Relaxed structures: La2ScAlO6

In La2ScAlO6, every Sc atom was replaced by Y or Bi. Each began in the structure of La2ScAlO6, and the atoms and the lattice relaxed within its symmetry.

La2YAlO6 (C2/m), held on the lattice of La2ScAlO6, relaxed in r2SCAN (VASP):
{"group": "C2/m", "cell": {"a": 9.579, "b": 5.528, "c": 5.578, "beta": 125.13}, "sites": [["Al", "2c", 0, 0, 0.5], ["La", "4i", 0.2482, 0.5, 0.7375], ["O", "4i", 0.2308, 0, 0.8283], ["O", "8j", 0.0534, 0.2351, 0.3252], ["Y", "2b", 0, 0.5, 0]]}

La2YAlO6 (C2/m), held on the lattice of La2ScAlO6, relaxed in LDA (VASP):
{"group": "C2/m", "cell": {"a": 9.453, "b": 5.451, "c": 5.52, "beta": 125.23}, "sites": [["Al", "2c", 0, 0, 0.5], ["La", "4i", 0.2483, 0.5, 0.7377], ["O", "4i", 0.2311, 0, 0.8291], ["O", "8j", 0.0542, 0.2358, 0.3258], ["Y", "2b", 0, 0.5, 0]]}
